Relaxed structures: Bi2Sb2S3Te3

In a sheet of Bi2Sb2S3Te3, one Sb atom in 4 (site 1 of 2) was replaced by Ge, Hf or Pb. All runs used one cell of 20 atoms, in which the atoms and the in-plane lattice relaxed.

A sheet of Bi2Sb2S3Te3, relaxed in PBE (VASP):
20
Lattice="7.2783 4.1829 0 -7.2783 4.1829 0 0 0 20.1934" pbc="T T F"
Te -2.381 4.183 6.447
Te 4.897 4.183 6.447
S 1.192 2.091 6.704
S 1.192 6.274 6.704
Bi -4.929 4.183 8.056
Bi 2.35 4.183 8.056
Bi -1.099 2.091 8.308
Bi -1.099 6.274 8.308
Te 3.633 2.091 10.174
S -0.093 4.183 10.22
S 7.186 4.183 10.22
Te 3.633 6.274 10.174
Sb -2.242 4.183 12.013
Sb 5.036 4.183 12.013
Sb 1.08 2.091 12.12
Sb 1.08 6.274 12.12
S -1.17 2.091 13.422
S -1.17 6.274 13.422
Te -4.909 4.183 13.77
Te 2.369 4.183 13.77

Ge substituting for Sb (site 1 of 2) in a sheet of Bi2Sb2S3Te3, 1 in 4, spin-polarized, relaxed in PBE (VASP):
20
Lattice="7.2328 4.1735 0 -7.2328 4.1735 0 0 0 20.1934" pbc="T T F"
Te -2.429 4.169 6.416
Te 4.804 4.178 6.416
S 1.174 2.087 6.663
S 1.076 6.26 6.749
Bi -4.934 4.172 8.051
Bi 2.299 4.175 8.051
Bi -1.126 2.087 8.238
Bi -1.182 6.26 8.363
Te 3.613 6.26 10.149
S 7.107 4.115 10.181
S -0.126 4.231 10.181
Te 3.442 2.087 10.275
Sb -2.136 4.173 11.946
Sb 5.096 4.174 11.946
Sb 1.104 6.26 12.103
Ge 1.281 2.087 12.458
S -0.962 2.087 13.291
S -1.149 6.26 13.387
Te -4.86 4.14 13.803
Te 2.373 4.207 13.803

Hf substituting for Sb (site 1 of 2) in a sheet of Bi2Sb2S3Te3, 1 in 4, spin-polarized, relaxed in PBE (VASP):
20
Lattice="7.248 4.2766 0 -7.248 4.2766 0 0 0 20.1934" pbc="T T F"
Te -2.332 4.27 6.48
Te 4.916 4.283 6.48
S 1.236 2.138 6.794
S 1.214 6.415 6.78
Bi -4.918 4.297 8.126
Bi 2.33 4.256 8.126
Bi -1.109 6.415 8.133
Bi -1.063 2.138 8.358
Te 3.611 6.415 10.202
S 0.104 0.264 10.318
Te 3.564 2.138 10.256
S 0.104 4.013 10.318
Hf 0.889 2.138 11.771
Sb -2.346 4.29 12.109
Sb 4.902 4.263 12.109
Sb 1.079 6.415 12.21
S -1.048 2.138 13.273
S -1.227 6.415 13.422
Te 2.296 4.13 13.603
Te -4.952 4.423 13.603

Pb substituting for Sb (site 1 of 2) in a sheet of Bi2Sb2S3Te3, 1 in 4, spin-polarized, relaxed in PBE (VASP):
20
Lattice="7.2968 4.1847 0 -7.2968 4.1847 0 0 0 20.1934" pbc="T T F"
Te -2.402 4.176 6.42
Te 4.895 4.194 6.42
S 1.204 2.092 6.71
S 1.226 6.277 6.742
Bi -4.975 4.207 8.129
Bi 2.322 4.163 8.129
Bi -1.119 2.092 8.227
Bi -1.106 6.277 8.216
S 0.014 4.205 10.141
S 0.014 8.349 10.141
Te -3.621 2.092 10.192
Te -3.601 6.277 10.187
Sb 1.016 6.277 11.968
Pb 1.094 2.092 12.053
Sb -2.344 4.121 12.155
Sb 4.953 4.248 12.155
S -1.142 6.277 13.436
S -1.34 2.092 13.51
Te -4.841 4.013 13.77
Te 2.456 4.356 13.77
